Relaxed structures: HfTa4Ir5

Films of HfTa4Ir5 with (110) faces were cut to different thicknesses. Each has the bulk's composition, and bare surfaces. The in-plane lattice was held at the bulk's, and all atoms relaxed.

HfTa4Ir5 (P4/mmm), relaxed in PBEsol:
{"group": "P4/mmm", "cell": {"a": 2.881, "c": 19.089}, "sites": [["Hf", "1a", 0, 0, 0], ["Ir", "1d", 0.5, 0.5, 0.5], ["Ir", "2h", 0.5, 0.5, 0.103], ["Ir", "2h", 0.5, 0.5, 0.3003], ["Ta", "2g", 0, 0, 0.2006], ["Ta", "2g", 0, 0, 0.4002]]}

The (110) surface of HfTa4Ir5 (P4/mmm), 4.1 Å film, relaxed in r2SCAN:
20
Lattice="19.1114 0 0 0 4.1014 0 0 0 15.037" pbc="T T F"
Hf 0 2.051 6.357
Ta 3.716 2.051 6.38
Ta 15.395 2.051 6.38
Ir 1.997 0 6.585
Ir 5.324 0 6.624
Ir 9.556 0 6.643
Ir 13.787 0 6.624
Ir 17.114 0 6.585
Ta 7.626 2.051 6.623
Ta 11.485 2.051 6.623
Ta 7.626 0 8.414
Ta 11.485 0 8.414
Ir 5.324 2.051 8.413
Ir 9.556 2.051 8.394
Ir 13.787 2.051 8.413
Ir 1.997 2.051 8.452
Ir 17.114 2.051 8.452
Hf 0 0 8.68
Ta 3.716 0 8.657
Ta 15.395 0 8.657

The (110) surface of HfTa4Ir5 (P4/mmm), 4.1 Å film, relaxed in PBEsol:
20
Lattice="19.0889 0 0 0 4.0739 0 0 0 15.037" pbc="T T F"
Hf 0 2.037 6.36
Ta 3.725 2.037 6.396
Ta 15.363 2.037 6.396
Ir 1.986 0 6.595
Ir 5.372 0 6.635
Ir 13.717 0 6.635
Ir 17.103 0 6.595
Ta 7.601 2.037 6.616
Ta 11.488 2.037 6.616
Ir 9.544 0 6.654
Ta 7.601 0 8.421
Ta 11.488 0 8.421
Ir 1.986 2.037 8.442
Ir 5.372 2.037 8.402
Ir 9.544 2.037 8.383
Ir 13.717 2.037 8.402
Ir 17.103 2.037 8.442
Ta 3.725 0 8.641
Ta 15.363 0 8.641
Hf 0 0 8.677

The (110) surface of HfTa4Ir5 (P4/mmm), 6.1 Å film, relaxed in r2SCAN:
30
Lattice="19.1114 0 0 0 4.1014 0 0 0 17.074" pbc="T T F"
Hf 0 2.051 6.027
Ir 1.858 0 6.516
Ir 17.254 0 6.516
Ta 3.488 2.051 6.495
Ta 15.624 2.051 6.495
Ir 5.745 0 6.642
Ir 9.556 0 6.648
Ir 13.366 0 6.642
Ta 7.351 2.051 6.554
Ta 11.76 2.051 6.554
Hf 0 0 8.537
Ta 3.779 0 8.537
Ta 7.722 0 8.537
Ta 11.39 0 8.537
Ta 15.332 0 8.537
Ir 1.785 2.051 8.537
Ir 5.683 2.051 8.537
Ir 9.556 2.051 8.537
Ir 13.428 2.051 8.537
Ir 17.327 2.051 8.537
Ir 5.745 0 10.432
Ir 9.556 0 10.426
Ir 13.366 0 10.432
Ta 7.351 2.051 10.52
Ta 11.76 2.051 10.52
Ir 1.858 0 10.558
Ir 17.254 0 10.558
Ta 3.488 2.051 10.579
Ta 15.624 2.051 10.579
Hf 0 2.051 11.047

The (110) surface of HfTa4Ir5 (P4/mmm), 6.1 Å film, relaxed in PBEsol:
30
Lattice="19.0889 0 0 0 4.0739 0 0 0 17.074" pbc="T T F"
Hf 0 2.037 6.08
Ir 1.861 0 6.528
Ir 17.228 0 6.528
Ta 3.546 2.037 6.54
Ta 15.543 2.037 6.54
Ir 5.718 0 6.644
Ir 13.371 0 6.644
Ta 7.439 2.037 6.618
Ta 11.65 2.037 6.618
Ir 9.544 0 6.658
Hf 0 0 8.537
Ta 3.756 0 8.537
Ta 7.65 0 8.537
Ta 11.439 0 8.537
Ta 15.333 0 8.537
Ir 1.76 2.037 8.537
Ir 5.625 2.037 8.537
Ir 9.544 2.037 8.537
Ir 13.463 2.037 8.537
Ir 17.329 2.037 8.537
Ir 5.718 0 10.43
Ir 9.544 0 10.416
Ir 13.371 0 10.43
Ir 1.861 0 10.546
Ir 17.228 0 10.546
Ta 3.546 2.037 10.534
Ta 7.439 2.037 10.456
Ta 11.65 2.037 10.456
Ta 15.543 2.037 10.534
Hf 0 2.037 10.994

The (110) surface of HfTa4Ir5 (P4/mmm), 8.1 Å film, relaxed in r2SCAN:
40
Lattice="19.1114 0 0 0 4.1014 0 0 0 19.111" pbc="T T F"
Hf 0 2.051 5.969
Ir 1.945 0 6.466
Ir 17.167 0 6.466
Ta 3.616 2.051 6.474
Ta 7.213 2.051 6.489
Ta 11.898 2.051 6.489
Ta 15.495 2.051 6.474
Ir 5.638 0 6.665
Ir 9.556 0 6.72
Ir 13.473 0 6.665
Hf 0 0 8.345
Ta 7.674 0 8.506
Ta 11.437 0 8.506
Ir 1.756 2.051 8.494
Ir 9.556 2.051 8.53
Ir 17.355 2.051 8.494
Ta 3.701 0 8.58
Ta 15.411 0 8.58
Ir 5.711 2.051 8.592
Ir 13.401 2.051 8.592
Ir 5.711 0 10.519
Ir 13.401 0 10.519
Ta 3.701 2.051 10.532
Ta 15.411 2.051 10.532
Ir 1.756 0 10.617
Ir 9.556 0 10.581
Ir 17.355 0 10.617
Ta 7.674 2.051 10.605
Ta 11.437 2.051 10.605
Hf 0 2.051 10.766
Ir 5.638 2.051 12.446
Ir 9.556 2.051 12.391
Ir 13.473 2.051 12.446
Ta 3.616 0 12.637
Ta 7.213 0 12.622
Ta 11.898 0 12.622
Ta 15.495 0 12.637
Ir 1.945 2.051 12.645
Ir 17.167 2.051 12.645
Hf 0 0 13.142

The (110) surface of HfTa4Ir5 (P4/mmm), 8.1 Å film, relaxed in PBEsol:
40
Lattice="19.0889 0 0 0 4.0739 0 0 0 19.111" pbc="T T F"
Hf 0 2.037 6.002
Ir 1.937 0 6.487
Ir 17.152 0 6.487
Ta 3.649 2.037 6.52
Ta 15.439 2.037 6.52
Ta 7.375 2.037 6.582
Ta 11.714 2.037 6.582
Ir 5.688 0 6.678
Ir 9.544 0 6.697
Ir 13.401 0 6.678
Hf 0 0 8.358
Ir 1.762 2.037 8.505
Ir 9.544 2.037 8.527
Ir 17.326 2.037 8.505
Ta 3.706 0 8.576
Ta 7.641 0 8.563
Ta 11.448 0 8.563
Ta 15.382 0 8.576
Ir 5.655 2.037 8.589
Ir 13.433 2.037 8.589
Ir 5.655 0 10.522
Ir 13.433 0 10.522
Ta 3.706 2.037 10.535
Ta 7.641 2.037 10.548
Ta 11.448 2.037 10.548
Ta 15.382 2.037 10.535
Ir 1.762 0 10.606
Ir 9.544 0 10.584
Ir 17.326 0 10.606
Hf 0 2.037 10.753
Ir 5.688 2.037 12.433
Ir 9.544 2.037 12.414
Ir 13.401 2.037 12.433
Ta 7.375 0 12.529
Ta 11.714 0 12.529
Ta 3.649 0 12.591
Ta 15.439 0 12.591
Ir 1.937 2.037 12.624
Ir 17.152 2.037 12.624
Hf 0 0 13.109
